Ag3Au2InSn2 (Pm)

The starting structure is that of Au3Sn (P6_3/mmc), with 1/2 of the Au replaced by Ag and 1/6 of the Au replaced by In in one ordered arrangement.

Structure relaxed by r2SCAN in the program VASP. Relaxed separately: PBEsol (VASP).

Computing times, on virtual CPUs of a shared server
Method | k-points | One run
r2SCAN (VASP) | 7×9×6 | not given
r2SCAN (GPAW) | 7×9×6 | 4.8 min on 8 CPUs
PBEsol (VASP) | 7×9×6 | not given
One run is the wall time to compute the 8-atom cell from scratch, at fixed geometry with those k-points, plus any analysis of its bands, orbitals and charges, which differs between methods.

The density of states is a broadened average over interpolated bands, and can be 20% or more from the value at the Fermi level itself.

The crystal is monoclinic (Pm). Its primitive cell in extended XYZ format, in Å:
8
Lattice="-0.9776 0 -5.5916 0 4.1694 0 7.1158 0 0.003" pbc="T T T"
Ag -0.063 2.085 -4.987
Ag 5.739 0 -3.346
Ag 6.19 0 -0.542
In 0.305 2.085 -2.204
Sn 2.233 0 -4.113
Sn 3.995 2.085 -1.552
Au 4.087 2.085 -4.454
Au 2.067 0 -1.156

Property | Method and value
Formation energy (eV/atom) | r2SCAN gives −0.044, PBEsol gives −0.091
Volume per atom (Å³) | r2SCAN gives 20.74, PBEsol gives 20.01
Density of states at E_F (states/eV per atom) | r2SCAN gives 0.32, PBEsol gives 0.31

It has no band gap in r2SCAN. The machine-learned potential PET-MAD-S 1.6 has no result, as it relaxes the parent to another structure.